Relaxed structures: SnBiSbSe4

One point defect at a time was put into SnBiSbSe4: Sn vacancy; Se-on-Sn antisite; Se-on-Sb antisite. The perfect cell has 28 atoms. Its lattice was held, and the atoms relaxed.

A neutral Sn vacancy in SnBiSbSe4 (R3m), 28-atom cell, relaxed in rev-vdW-DF2 (VASP):
{"group": "R3m", "cell": {"a": 8.278, "c": 39.603}, "sites": [["Bi", "3a", 0, 0, 0.9994], ["Bi", "9b", 0.1683, 0.3365, 0.3328], ["Sb", "3a", 0, 0, 0.4302], ["Sb", "9b", 0.1686, 0.3372, 0.7629], ["Se", "3a", 0, 0, 0.1352], ["Se", "3a", 0, 0, 0.291], ["Se", "3a", 0, 0, 0.7142], ["Se", "3a", 0, 0, 0.8652], ["Se", "9b", 0.0003, 0.5002, 0.2911], ["Se", "9b", 0.0016, 0.5008, 0.7145], ["Se", "9b", 0.0023, 0.5012, 0.1348], ["Se", "9b", 0.1704, 0.3408, 0.1992], ["Sn", "9b", 0.1739, 0.3477, 0.8974]]}

A neutral Sn vacancy in SnBiSbSe4 (R3m), 28-atom cell, relaxed in LDA (CP2K):
{"group": "R3m", "cell": {"a": 8.156, "c": 38.325}, "sites": [["Bi", "3a", 0, 0, 0.5012], ["Bi", "9b", 0.0034, 0.5017, 0.5011], ["Sb", "3a", 0, 0, 0.0692], ["Sb", "9b", 0.0045, 0.5022, 0.0692], ["Se", "3a", 0, 0, 0.2108], ["Se", "3a", 0, 0, 0.3621], ["Se", "3a", 0, 0, 0.6355], ["Se", "3a", 0, 0, 0.7857], ["Se", "9b", 0.0017, 0.5009, 0.2108], ["Se", "9b", 0.0041, 0.502, 0.6352], ["Se", "9b", 0.167, 0.3339, 0.1187], ["Se", "9b", 0.1677, 0.3353, 0.6966], ["Sn", "9b", 0.0141, 0.507, 0.9358]]}

A neutral Se-on-Sn antisite in SnBiSbSe4 (R3m), 28-atom cell, relaxed in rev-vdW-DF2 (VASP):
{"group": "R3m", "cell": {"a": 8.278, "c": 39.603}, "sites": [["Bi", "3a", 0, 0, 0.0002], ["Bi", "9b", 0.1671, 0.3343, 0.3345], ["Sb", "3a", 0, 0, 0.43], ["Sb", "9b", 0, 0.5, 0.4294], ["Se", "3a", 0, 0, 0.1335], ["Se", "3a", 0, 0, 0.2932], ["Se", "3a", 0, 0, 0.5412], ["Se", "3a", 0, 0, 0.7151], ["Se", "3a", 0, 0, 0.8658], ["Se", "9b", 0.0013, 0.5007, 0.7148], ["Se", "9b", 0.0044, 0.5022, 0.2925], ["Se", "9b", 0.0256, 0.5128, 0.8644], ["Se", "9b", 0.1672, 0.3343, 0.4673], ["Sn", "9b", 0.0033, 0.5017, 0.5708]]}

A neutral Se-on-Sn antisite in SnBiSbSe4 (R3m), 28-atom cell, relaxed in LDA (CP2K):
{"group": "R3m", "cell": {"a": 8.156, "c": 38.325}, "sites": [["Bi", "3a", 0, 0, 0.5003], ["Bi", "9b", 0.0007, 0.5004, 0.4996], ["Sb", "3a", 0, 0, 0.0694], ["Sb", "9b", 0.1669, 0.3338, 0.4032], ["Se", "3a", 0, 0, 0.2087], ["Se", "3a", 0, 0, 0.3646], ["Se", "3a", 0, 0, 0.6346], ["Se", "3a", 0, 0, 0.7847], ["Se", "3a", 0, 0, 0.9578], ["Se", "9b", 0.0019, 0.5009, 0.3643], ["Se", "9b", 0.1667, 0.3334, 0.1184], ["Se", "9b", 0.1679, 0.3359, 0.5426], ["Se", "9b", 0.179, 0.3581, 0.9694], ["Sn", "9b", 0.1679, 0.3358, 0.2626]]}

A neutral Se-on-Sb antisite in SnBiSbSe4 (R3m), 28-atom cell, relaxed in rev-vdW-DF2 (VASP):
{"group": "R3m", "cell": {"a": 8.278, "c": 39.603}, "sites": [["Bi", "3a", 0, 0, 0.5039], ["Bi", "9b", 0.1668, 0.3336, 0.8319], ["Sb", "9b", 0.1672, 0.3345, 0.2592], ["Se", "3a", 0, 0, 0.2119], ["Se", "3a", 0, 0, 0.3636], ["Se", "3a", 0, 0, 0.6312], ["Se", "3a", 0, 0, 0.7898], ["Se", "3a", 0, 0, 0.9546], ["Se", "9b", 0.0021, 0.5011, 0.3636], ["Se", "9b", 0.1677, 0.3355, 0.1244], ["Se", "9b", 0.1692, 0.3384, 0.5467], ["Se", "9b", 0.1788, 0.3577, 0.9665], ["Sn", "3a", 0, 0, 0.0674], ["Sn", "9b", 0.1672, 0.3345, 0.4004]]}

A neutral Se-on-Sb antisite in SnBiSbSe4 (R3m), 28-atom cell, relaxed in LDA (CP2K):
{"group": "R3m", "cell": {"a": 8.156, "c": 38.325}, "sites": [["Bi", "3a", 0, 0, 0.4967], ["Bi", "9b", 0.0003, 0.5002, 0.502], ["Sb", "9b", 0.0005, 0.5002, 0.0731], ["Se", "3a", 0, 0, 0.0445], ["Se", "3a", 0, 0, 0.2119], ["Se", "3a", 0, 0, 0.3666], ["Se", "3a", 0, 0, 0.6368], ["Se", "3a", 0, 0, 0.7877], ["Se", "9b", 0.0023, 0.5011, 0.2109], ["Se", "9b", 0.0046, 0.5023, 0.7866], ["Se", "9b", 0.0241, 0.512, 0.3651], ["Se", "9b", 0.1675, 0.335, 0.9703], ["Sn", "3a", 0, 0, 0.9325], ["Sn", "9b", 0.001, 0.5005, 0.933]]}
